Orthorhombic CsNiGaF6 from first principles

The starting structure is Materials Project mp-1225948.

VASP relaxed the atoms and the lattice in PBE+U, with PBE PAW potentials (F, Ni_pv, Ga_d, Cs_sv), a 520 eV cutoff, Gaussian smearing of 0.05 eV, U = 6.2 eV on Ni d and 4×4×4 k-points along the computed cell's own vectors. r2SCAN was run once at that geometry, with no U, from the same starting spins. The spins are collinear and spin–orbit coupling is left out, so no moment has an orbital part. An atom's moment is the part within a sphere round it, so the atoms' moments needn't add up to the cell's. In a test, such moments on V to Ni lay typically 0.2 to 0.4 μB from measured ordered moments. In a test, a search of spin orders like the one below ended with antiparallel spins for three in four known antiferromagnets, and with parallel ones for seven in eight ferromagnets.

Computing times, on virtual CPUs of a shared server
Method | k-points | Work | Runs | Total CPU time
PBE+U (VASP) | 4×4×4 | 1 cell of 18 atoms, relaxed | 5 | 3.2 h
r2SCAN (VASP) | 4×4×4 | 1 cell of 18 atoms, fixed geometry | 1 | 90 min
A total includes any relaxation, mostly from another method's geometry, and further runs for band edges, spin states, other properties or references, whose cells and meshes can differ.

The PBE+U formation energy is against the pure elements, each relaxed by the same method but with no U on Ni. It includes the fitted corrections of Wang et al. (2021) that the Materials Project uses: −0.462 eV for each F and −2.541 eV for each Ni. In a test on known compounds, such values lay typically 0.05 eV per atom from measured enthalpies, and over 0.18 in one case of ten. It doesn't show whether the crystal is stable against other compounds.

The crystal is orthorhombic (Imma). Its 18-atom cell in extended XYZ format, in Å:
18
Lattice="-3.6696 3.7096 5.2053 3.6696 -3.7096 5.2053 3.6696 3.7096 -5.2053" pbc="T T T"
F 0 5.564 0.653
F 3.67 1.855 1.833
F 2.3 3.344 3.933
F 1.37 4.076 -1.273
F -2.3 3.344 3.933
F 2.3 0.366 3.933
F 3.67 -1.855 4.552
F 0 1.855 3.372
F 1.37 0.366 1.273
F 2.3 -0.366 6.478
F 5.97 0.366 1.273
F 1.37 3.344 1.273
Ni -1.835 1.855 2.603
Ni 1.835 1.855 2.603
Ga 0 3.71 0
Ga 0 0 0
Cs 0 1.855 6.446
Cs 3.67 1.855 -1.24

Spin moments in μB, in the same order of atoms:
PBE+U: 0.00 0.00 −0.02 0.02 0.02 −0.02 0.00 0.00 −0.02 0.02 0.02 −0.02 1.84 −1.84 0.00 0.00 0.00 0.00
r2SCAN: 0.00 0.00 −0.03 0.03 0.03 −0.03 0.00 0.00 −0.03 0.03 0.03 −0.03 1.77 −1.77 0.00 0.00 0.00 0.00

Property | Method and value
Net spin moment of the 18-atom cell | PBE+U gives 0.00 μB, r2SCAN gives 0.00 μB
Formation energy | PBE+U gives −2.842 eV/atom
Volume | PBE+U gives 15.75 Å³ per atom

In PBE+U the state given has antiparallel spins that cancel, and a gap at the computed k-points. Its spins started with sizes of 3 μB on Ni. The crystal was first relaxed from a start with parallel spins, and one other pattern of signs was then tried at that geometry. That lay 6 meV per atom of Ni below the first state, so it was relaxed in its turn and is the one given. The first had parallel spins, with a net moment of 4.00 μB for this cell. So small a difference leaves the true order open. The relaxation kept the symmetry of the atoms and their starting spins. Any distortions of under 0.02 Å were then averaged out.